Relaxed structures: W13Cr3

In W13Cr3, one W atom in 26 (site 2 of 7) was replaced by Ti or Hf. All runs used one cell of 32 atoms, in which the atoms and the lattice relaxed.

W13Cr3 (Amm2), relaxed in r2SCAN:
{"group": "Amm2", "cell": {"a": 6.24, "b": 8.798, "c": 8.835}, "sites": [["Cr", "2b", 0.5, 0, 0.505], ["Cr", "4c", 0.2514, 0, 0.7534], ["W", "2a", 0, 0, 0.509], ["W", "2a", 0, 0, 0.9998], ["W", "2b", 0.5, 0, 0.9999], ["W", "4c", 0.2523, 0, 0.2563], ["W", "4d", 0, 0.2454, 0.7542], ["W", "4e", 0.5, 0.2436, 0.7533], ["W", "8f", 0.2524, 0.2472, 0.5045]]}

W13Cr3 (Amm2), relaxed in PBEsol:
{"group": "Amm2", "cell": {"a": 6.21, "b": 8.756, "c": 8.795}, "sites": [["Cr", "2b", 0.5, 0, 0.5051], ["Cr", "4c", 0.2515, 0, 0.7533], ["W", "2a", 0, 0, 0.509], ["W", "2a", 0, 0, 0.9999], ["W", "2b", 0.5, 0, 0.9998], ["W", "4c", 0.2523, 0, 0.2562], ["W", "4d", 0, 0.2453, 0.7543], ["W", "4e", 0.5, 0.2436, 0.7533], ["W", "8f", 0.2524, 0.2472, 0.5044]]}

W13Cr3 (Amm2), relaxed in r2SCAN+rVV10:
{"group": "Amm2", "cell": {"a": 6.224, "b": 8.777, "c": 8.814}, "sites": [["Cr", "2b", 0.5, 0, 0.5052], ["Cr", "4c", 0.2515, 0, 0.7533], ["W", "2a", 0, 0, 0.509], ["W", "2a", 0, 0, 0.9997], ["W", "2b", 0.5, 0, 0.9998], ["W", "4c", 0.2524, 0, 0.2563], ["W", "4d", 0, 0.2453, 0.7543], ["W", "4e", 0.5, 0.2436, 0.7533], ["W", "8f", 0.2524, 0.2472, 0.5044]]}

W13Cr3 (Amm2), relaxed in HSE06:
{"group": "Amm2", "cell": {"a": 6.226, "b": 8.778, "c": 8.82}, "sites": [["Cr", "2b", 0.5, 0, 0.5046], ["Cr", "4c", 0.2514, 0, 0.7534], ["W", "2a", 0, 0, 0.51], ["W", "2a", 0, 0, 0.9989], ["W", "2b", 0.5, 0, 0.9994], ["W", "4c", 0.2528, 0, 0.2567], ["W", "4d", 0, 0.2449, 0.7542], ["W", "4e", 0.5, 0.2424, 0.7531], ["W", "8f", 0.2528, 0.2468, 0.5045]]}

W13Cr3 (Amm2), relaxed in HSEsol:
{"group": "Amm2", "cell": {"a": 6.189, "b": 8.725, "c": 8.765}, "sites": [["Cr", "2b", 0.5, 0, 0.5046], ["Cr", "4c", 0.2515, 0, 0.7533], ["W", "2a", 0, 0, 0.5101], ["W", "2a", 0, 0, 0.9989], ["W", "2b", 0.5, 0, 0.9993], ["W", "4c", 0.2529, 0, 0.2567], ["W", "4d", 0, 0.2447, 0.7543], ["W", "4e", 0.5, 0.2423, 0.7531], ["W", "8f", 0.2528, 0.2467, 0.5045]]}

Ti substituting for W (site 2 of 7) in W13Cr3 (Amm2), 1 in 26, relaxed in r2SCAN:
{"group": "Imm2", "cell": {"a": 8.788, "b": 12.48, "c": 8.833}, "sites": [["Cr", "4d", 0, 0.1268, 0.2451], ["Cr", "4d", 0, 0.2498, 0.4948], ["Cr", "4d", 0, 0.3746, 0.2475], ["Ti", "2a", 0, 0, 0.4896], ["W", "2a", 0, 0, 0.0006], ["W", "2b", 0, 0.5, 0.0005], ["W", "2b", 0, 0.5, 0.4908], ["W", "4c", 0.2447, 0, 0.2466], ["W", "4c", 0.2462, 0.5, 0.2452], ["W", "4d", 0, 0.1268, 0.7446], ["W", "4d", 0, 0.2502, 0.9999], ["W", "4d", 0, 0.3742, 0.7434], ["W", "8e", 0.2435, 0.2499, 0.2468], ["W", "8e", 0.2467, 0.374, 0.4957], ["W", "8e", 0.2478, 0.1266, 0.4958]]}

Ti substituting for W (site 2 of 7) in W13Cr3 (Amm2), 1 in 26, relaxed in PBEsol:
{"group": "Imm2", "cell": {"a": 8.744, "b": 12.42, "c": 8.793}, "sites": [["Cr", "4d", 0, 0.1266, 0.2455], ["Cr", "4d", 0, 0.2498, 0.4948], ["Cr", "4d", 0, 0.3745, 0.2474], ["Ti", "2a", 0, 0, 0.4901], ["W", "2a", 0, 0, 0.0004], ["W", "2b", 0, 0.5, 0.0003], ["W", "2b", 0, 0.5, 0.4908], ["W", "4c", 0.2446, 0, 0.2464], ["W", "4c", 0.2461, 0.5, 0.2451], ["W", "4d", 0, 0.1266, 0.7444], ["W", "4d", 0, 0.2502, 0.9999], ["W", "4d", 0, 0.3742, 0.7435], ["W", "8e", 0.2435, 0.2499, 0.2468], ["W", "8e", 0.2466, 0.374, 0.4956], ["W", "8e", 0.2473, 0.1264, 0.4958]]}

Ti substituting for W (site 2 of 7) in W13Cr3 (Amm2), 1 in 26, relaxed in r2SCAN+rVV10:
{"group": "Imm2", "cell": {"a": 8.767, "b": 12.45, "c": 8.812}, "sites": [["Cr", "4d", 0, 0.1268, 0.2452], ["Cr", "4d", 0, 0.2498, 0.4947], ["Cr", "4d", 0, 0.3745, 0.2475], ["Ti", "2a", 0, 0, 0.4896], ["W", "2a", 0, 0, 0.0006], ["W", "2b", 0, 0.5, 0.0005], ["W", "2b", 0, 0.5, 0.4908], ["W", "4c", 0.2446, 0, 0.2466], ["W", "4c", 0.2462, 0.5, 0.2452], ["W", "4d", 0, 0.1267, 0.7445], ["W", "4d", 0, 0.2502, 0.9999], ["W", "4d", 0, 0.3741, 0.7434], ["W", "8e", 0.2434, 0.2499, 0.2468], ["W", "8e", 0.2466, 0.374, 0.4957], ["W", "8e", 0.2477, 0.1265, 0.4958]]}

Ti substituting for W (site 2 of 7) in W13Cr3 (Amm2), 1 in 26, relaxed in HSE06:
{"group": "Imm2", "cell": {"a": 8.771, "b": 12.45, "c": 8.817}, "sites": [["Cr", "4d", 0, 0.1269, 0.2449], ["Cr", "4d", 0, 0.2499, 0.4951], ["Cr", "4d", 0, 0.3746, 0.2477], ["Ti", "2a", 0, 0, 0.4879], ["W", "2a", 0, 0, 0.0014], ["W", "2b", 0, 0.5, 0.0012], ["W", "2b", 0, 0.5, 0.4899], ["W", "4c", 0.2442, 0, 0.2466], ["W", "4c", 0.2456, 0.5, 0.2452], ["W", "4d", 0, 0.127, 0.7441], ["W", "4d", 0, 0.2502, 0.0005], ["W", "4d", 0, 0.3739, 0.743], ["W", "8e", 0.2424, 0.2499, 0.2469], ["W", "8e", 0.2462, 0.3738, 0.4957], ["W", "8e", 0.2476, 0.1268, 0.4958]]}

Ti substituting for W (site 2 of 7) in W13Cr3 (Amm2), 1 in 26, relaxed in HSEsol:
{"group": "Imm2", "cell": {"a": 8.714, "b": 12.373, "c": 8.765}, "sites": [["Cr", "4d", 0, 0.1269, 0.2451], ["Cr", "4d", 0, 0.2498, 0.4949], ["Cr", "4d", 0, 0.3745, 0.2477], ["Ti", "2a", 0, 0, 0.4881], ["W", "2a", 0, 0, 0.0014], ["W", "2b", 0, 0.5, 0.0013], ["W", "2b", 0, 0.5, 0.4899], ["W", "4c", 0.2439, 0, 0.2466], ["W", "4c", 0.2454, 0.5, 0.2452], ["W", "4d", 0, 0.127, 0.744], ["W", "4d", 0, 0.2502, 0.0006], ["W", "4d", 0, 0.3739, 0.743], ["W", "8e", 0.2423, 0.2499, 0.2469], ["W", "8e", 0.2461, 0.3737, 0.4957], ["W", "8e", 0.2473, 0.1268, 0.4958]]}

Hf substituting for W (site 2 of 7) in W13Cr3 (Amm2), 1 in 26, relaxed in r2SCAN:
{"group": "Imm2", "cell": {"a": 8.826, "b": 12.512, "c": 8.853}, "sites": [["Cr", "4d", 0, 0.1283, 0.2417], ["Cr", "4d", 0, 0.2514, 0.4953], ["Cr", "4d", 0, 0.3747, 0.2485], ["Hf", "2a", 0, 0, 0.488], ["W", "2a", 0, 0, 0.0009], ["W", "2b", 0, 0.5, 0.0005], ["W", "2b", 0, 0.5, 0.4904], ["W", "4c", 0.2453, 0.5, 0.246], ["W", "4c", 0.2471, 0, 0.2452], ["W", "4d", 0, 0.1278, 0.7474], ["W", "4d", 0, 0.2498, 0], ["W", "4d", 0, 0.3742, 0.7428], ["W", "8e", 0.2435, 0.2499, 0.2469], ["W", "8e", 0.2461, 0.3742, 0.4956], ["W", "8e", 0.2483, 0.3721, 0.9962]]}

Hf substituting for W (site 2 of 7) in W13Cr3 (Amm2), 1 in 26, relaxed in PBEsol:
{"group": "Imm2", "cell": {"a": 8.781, "b": 12.452, "c": 8.811}, "sites": [["Cr", "4d", 0, 0.1281, 0.242], ["Cr", "4d", 0, 0.2514, 0.4953], ["Cr", "4d", 0, 0.3746, 0.2483], ["Hf", "2a", 0, 0, 0.4884], ["W", "2a", 0, 0, 0.0006], ["W", "2b", 0, 0.5, 0.0003], ["W", "2b", 0, 0.5, 0.4905], ["W", "4c", 0.2452, 0.5, 0.246], ["W", "4c", 0.247, 0, 0.245], ["W", "4d", 0, 0.1277, 0.7472], ["W", "4d", 0, 0.2498, 0.0001], ["W", "4d", 0, 0.3741, 0.7429], ["W", "8e", 0.2436, 0.2499, 0.2469], ["W", "8e", 0.2462, 0.3742, 0.4956], ["W", "8e", 0.2488, 0.3723, 0.9962]]}

Hf substituting for W (site 2 of 7) in W13Cr3 (Amm2), 1 in 26, relaxed in r2SCAN+rVV10:
{"group": "Imm2", "cell": {"a": 8.803, "b": 12.481, "c": 8.831}, "sites": [["Cr", "4d", 0, 0.1283, 0.7581], ["Cr", "4d", 0, 0.2513, 0.5049], ["Cr", "4d", 0, 0.3746, 0.7516], ["Hf", "2a", 0, 0, 0.5119], ["W", "2a", 0, 0, 0.9991], ["W", "2b", 0, 0.5, 0.5096], ["W", "2b", 0, 0.5, 0.9994], ["W", "4c", 0.2453, 0.5, 0.754], ["W", "4c", 0.247, 0, 0.7548], ["W", "4d", 0, 0.1278, 0.2527], ["W", "4d", 0, 0.2498, 0], ["W", "4d", 0, 0.3741, 0.2572], ["W", "8e", 0.2435, 0.2499, 0.7531], ["W", "8e", 0.2462, 0.3742, 0.5043], ["W", "8e", 0.2485, 0.3721, 0.0038]]}

Hf substituting for W (site 2 of 7) in W13Cr3 (Amm2), 1 in 26, relaxed in HSE06:
{"group": "Imm2", "cell": {"a": 8.813, "b": 12.483, "c": 8.837}, "sites": [["Cr", "4d", 0, 0.1285, 0.2413], ["Cr", "4d", 0, 0.2515, 0.4956], ["Cr", "4d", 0, 0.3747, 0.2488], ["Hf", "2a", 0, 0, 0.4866], ["W", "2a", 0, 0, 0.0018], ["W", "2b", 0, 0.5, 0.0013], ["W", "2b", 0, 0.5, 0.4894], ["W", "4c", 0.2446, 0.5, 0.2461], ["W", "4c", 0.2469, 0, 0.2451], ["W", "4d", 0, 0.1282, 0.7472], ["W", "4d", 0, 0.2497, 0.0005], ["W", "4d", 0, 0.3739, 0.7421], ["W", "8e", 0.2424, 0.2499, 0.2471], ["W", "8e", 0.2456, 0.374, 0.4957], ["W", "8e", 0.2482, 0.3717, 0.9962]]}

Hf substituting for W (site 2 of 7) in W13Cr3 (Amm2), 1 in 26, relaxed in HSEsol:
{"group": "Imm2", "cell": {"a": 8.754, "b": 12.406, "c": 8.785}, "sites": [["Cr", "4d", 0, 0.1284, 0.2416], ["Cr", "4d", 0, 0.2515, 0.4954], ["Cr", "4d", 0, 0.3747, 0.2487], ["Hf", "2a", 0, 0, 0.4868], ["W", "2a", 0, 0, 0.0018], ["W", "2b", 0, 0.5, 0.0013], ["W", "2b", 0, 0.5, 0.4894], ["W", "4c", 0.2444, 0.5, 0.2461], ["W", "4c", 0.2466, 0, 0.2451], ["W", "4d", 0, 0.1281, 0.747], ["W", "4d", 0, 0.2497, 0.0006], ["W", "4d", 0, 0.3739, 0.7422], ["W", "8e", 0.2423, 0.2499, 0.2471], ["W", "8e", 0.2455, 0.3739, 0.4957], ["W", "8e", 0.2486, 0.3718, 0.9962]]}
